Relaxed structures from a DFT study of InP (F-43m) with Ge on 3.12% of the P sites (6.1×10²⁰ cm⁻³); periodic array of neutral dopants, at the undoped r2SCAN+rVV10 lattice

They can include metastable forms, forms that only their symmetry keeps from distorting, and reference structures, such as a clean host or a free molecule. Many lattices were held, and may come from another functional.

A doped cell (1 Ge, 32 In and 31 P atoms), relaxed in r2SCAN on the undoped crystal's lattice:
64
Lattice="11.7714 0 0 0 11.7714 0 0 0 11.7714" pbc="T T T"
In 8.821 2.946 0.008
In 5.885 5.885 -0.001
In 11.768 5.894 0.008
In 2.946 8.821 0.008
In 8.829 8.829 -0.001
In 5.894 11.768 0.008
P 1.471 1.471 1.471
P 7.357 1.471 1.471
P 4.416 4.416 1.47
P 10.299 4.416 1.473
P 1.471 7.357 1.471
P 7.357 7.357 1.471
P 4.416 10.299 1.473
P 10.299 10.299 1.47
In 2.942 0.001 2.949
In 0.001 2.942 2.949
In 5.894 2.946 2.935
In 2.946 5.894 2.935
In 8.829 5.885 2.943
In 5.885 8.829 2.943
In 11.768 8.821 2.935
In 8.821 11.768 2.935
P 4.432 1.478 4.397
P 10.283 1.465 4.397
P 1.478 4.432 4.397
P 7.358 4.416 4.413
P 4.416 7.358 4.413
P 10.299 7.356 4.413
P 1.465 10.283 4.397
P 7.356 10.299 4.413
In 5.88 0.001 5.887
In 8.835 2.942 5.887
In 2.957 2.957 5.872
In 0.001 5.88 5.887
In 5.894 5.894 5.883
In 2.942 8.835 5.887
In 8.821 8.821 5.883
In 11.757 11.757 5.872
Ge 1.471 1.471 7.357
P 7.357 1.471 7.357
P 4.432 4.432 7.351
P 10.283 4.432 7.363
P 1.471 7.357 7.357
P 7.357 7.357 7.357
P 4.432 10.283 7.363
P 10.283 10.283 7.351
In 8.835 0.001 8.828
In 5.88 2.942 8.828
In 11.757 2.957 8.843
In 2.942 5.88 8.828
In 8.821 5.894 8.832
In 0.001 8.835 8.828
In 5.894 8.821 8.832
In 2.957 11.757 8.843
P 4.432 1.465 10.317
P 10.283 1.478 10.317
P 1.465 4.432 10.317
P 7.356 4.416 10.301
P 4.416 7.356 10.301
P 10.299 7.358 10.301
P 1.478 10.283 10.317
P 7.358 10.299 10.301
In 0.001 0.001 11.765
In 2.942 2.942 11.765
